Relaxed structures: NbWSi2C4

Films of NbWSi2C4 with (11-20) faces were cut to different thicknesses. Each has the bulk's composition, and bare surfaces. Indices refer to the conventional cell of the ordered crystal (P3m1). The in-plane lattice was held at the bulk's, and all atoms relaxed.

The (11-20) surface of NbWSi2C4 (P3m1), 4.7 Å film, relaxed in r2SCAN:
24
Lattice="11.0635 0 0 0 5.4495 0 0 0 16.1313" pbc="T T F"
C 8.257 2.676 6.335
C 0.312 1.153 6.405
Nb 7.529 0.811 6.477
C 5.539 0.803 6.622
C 2.853 4.585 6.567
Si 4.61 4.691 6.747
Si 2.025 0.713 6.768
W 10.216 2.679 6.762
W 10.485 0.314 8.066
C 2.829 1.845 8.066
Si 4.762 1.77 8.066
C 5.318 3.55 8.066
Nb 7.49 3.498 8.066
Si 2.183 3.641 8.066
C 0.285 3.837 8.066
C 8.498 5.269 8.066
Si 2.025 0.713 9.364
W 10.216 2.679 9.369
Si 4.61 4.691 9.384
C 5.539 0.803 9.509
C 2.853 4.585 9.564
Nb 7.529 0.811 9.655
C 0.312 1.153 9.726
C 8.257 2.676 9.797

The (11-20) surface of NbWSi2C4 (P3m1), 4.7 Å film, relaxed in PBEsol:
24
Lattice="11.044 0 0 0 5.4242 0 0 0 16.1313" pbc="T T F"
C 8.23 2.648 6.341
C 0.292 1.191 6.406
Nb 7.547 0.773 6.487
C 5.558 0.791 6.624
C 2.839 4.557 6.554
Si 2.003 0.712 6.766
W 10.178 2.714 6.766
Si 4.601 4.666 6.751
W 10.471 0.322 8.066
Si 4.757 1.744 8.066
C 2.825 1.826 8.066
C 5.303 3.523 8.066
Nb 7.458 3.463 8.066
Si 2.188 3.619 8.066
C 0.292 3.855 8.066
C 8.519 5.209 8.066
Si 2.003 0.712 9.366
W 10.178 2.714 9.365
Si 4.601 4.666 9.38
C 5.558 0.791 9.507
Nb 7.547 0.773 9.644
C 2.839 4.557 9.577
C 0.292 1.191 9.725
C 8.23 2.648 9.79

The (11-20) surface of NbWSi2C4 (P3m1), 6.3 Å film, relaxed in r2SCAN:
32
Lattice="11.0635 0 0 0 5.4495 0 0 0 17.6969" pbc="T T F"
C 8.306 2.7 6.301
Nb 7.533 0.855 6.357
C 0.264 1.01 6.484
C 5.551 0.851 6.634
C 2.901 4.642 6.61
Si 2.005 0.732 6.8
W 10.25 2.57 6.817
Si 4.648 4.743 6.826
C 2.795 1.84 8.046
Si 4.728 1.807 8.014
Nb 7.507 3.506 8.015
Si 2.2 3.642 7.999
C 0.335 3.804 7.967
C 8.345 5.34 7.963
W 10.339 0.152 8.147
C 5.316 3.585 8.082
C 5.316 0.86 9.615
W 10.339 2.877 9.55
Nb 7.507 0.781 9.682
Si 2.2 0.917 9.698
C 0.335 1.079 9.73
C 8.345 2.616 9.734
Si 4.728 4.532 9.683
C 2.795 4.564 9.651
Si 4.648 2.019 10.87
Si 2.005 3.457 10.897
W 10.25 5.295 10.88
C 2.901 1.917 11.087
C 5.551 3.576 11.063
C 0.264 3.735 11.213
Nb 7.533 3.58 11.34
C 8.306 5.425 11.396

The (11-20) surface of NbWSi2C4 (P3m1), 6.3 Å film, relaxed in PBEsol:
32
Lattice="11.044 0 0 0 5.4242 0 0 0 17.6969" pbc="T T F"
C 8.282 2.697 6.312
Nb 7.546 0.838 6.366
C 0.238 1.024 6.483
C 5.57 0.844 6.634
C 2.894 4.607 6.596
Si 1.978 0.712 6.813
W 10.22 2.591 6.823
Si 4.645 4.717 6.829
C 2.791 1.818 8.048
Si 4.722 1.785 8.017
Nb 7.481 3.493 8.022
Si 2.204 3.617 8.004
C 0.341 3.806 7.974
C 8.333 5.319 7.979
C 5.308 3.559 8.089
W 10.321 0.161 8.15
W 10.321 2.873 9.546
C 5.308 0.846 9.608
C 2.791 4.53 9.649
Nb 7.481 0.781 9.675
Si 2.204 0.905 9.693
C 0.341 1.094 9.723
C 8.333 2.606 9.718
Si 4.722 4.497 9.68
Si 4.645 2.005 10.868
Si 1.978 3.424 10.884
W 10.22 5.303 10.874
C 2.894 1.894 11.101
C 5.57 3.556 11.063
C 0.238 3.736 11.214
Nb 7.546 3.551 11.33
C 8.282 5.409 11.385

The (11-20) surface of NbWSi2C4 (P3m1), 7.8 Å film, relaxed in r2SCAN:
40
Lattice="11.0635 0 0 0 5.4495 0 0 0 19.2625" pbc="T T F"
Nb 7.555 0.837 6.343
C 8.325 2.696 6.263
C 0.303 1.045 6.418
C 2.894 4.629 6.634
C 5.58 0.826 6.673
Si 2.033 0.737 6.778
W 10.255 2.607 6.804
Si 4.641 4.727 6.835
Nb 7.499 3.533 7.94
W 10.399 0.221 8.008
Si 2.159 3.649 8.049
C 0.273 3.806 8.043
C 8.408 5.361 7.972
Si 4.73 1.792 8.062
C 2.799 1.852 8.052
C 5.315 3.568 8.093
Nb 7.453 0.767 9.631
Si 2.21 0.91 9.631
C 5.258 0.876 9.631
C 0.34 0.976 9.631
C 8.249 2.651 9.631
W 10.252 2.732 9.631
C 2.764 4.523 9.631
Si 4.689 4.513 9.631
Si 4.73 1.792 11.2
C 2.799 1.852 11.211
Si 2.159 3.649 11.213
C 5.315 3.568 11.17
C 0.273 3.806 11.219
W 10.399 0.221 11.254
Nb 7.499 3.533 11.323
C 8.408 5.361 11.29
Si 4.641 4.727 12.427
Si 2.033 0.737 12.484
W 10.255 2.607 12.459
C 5.58 0.826 12.59
C 2.894 4.629 12.629
C 0.303 1.045 12.845
Nb 7.555 0.837 12.92
C 8.325 2.696 13

The (11-20) surface of NbWSi2C4 (P3m1), 7.8 Å film, relaxed in PBEsol:
40
Lattice="11.044 0 0 0 5.4242 0 0 0 19.2625" pbc="T T F"
C 8.303 2.685 6.291
Nb 7.578 0.811 6.373
C 0.257 1.034 6.451
C 2.898 4.607 6.621
C 5.611 0.833 6.69
Si 1.998 0.722 6.794
W 10.225 2.609 6.838
Si 4.649 4.712 6.843
C 2.794 1.838 8.046
Nb 7.484 3.515 7.966
Si 2.171 3.629 8.046
C 0.297 3.797 8.044
C 8.389 5.341 8.029
W 10.376 0.191 8.063
Si 4.716 1.784 8.063
C 5.312 3.55 8.102
Nb 7.375 0.773 9.631
Si 2.215 0.906 9.631
C 5.219 0.871 9.631
C 0.352 1.02 9.631
C 8.244 2.609 9.631
W 10.235 2.777 9.631
C 2.76 4.497 9.631
Si 4.673 4.486 9.631
W 10.376 0.191 11.199
C 2.794 1.838 11.216
Si 4.716 1.784 11.199
C 5.312 3.55 11.161
Si 2.171 3.629 11.216
C 0.297 3.797 11.219
C 8.389 5.341 11.233
Nb 7.484 3.515 11.297
W 10.225 2.609 12.425
Si 4.649 4.712 12.419
Si 1.998 0.722 12.468
C 5.611 0.833 12.573
C 2.898 4.607 12.642
C 0.257 1.034 12.812
Nb 7.578 0.811 12.889
C 8.303 2.685 12.972
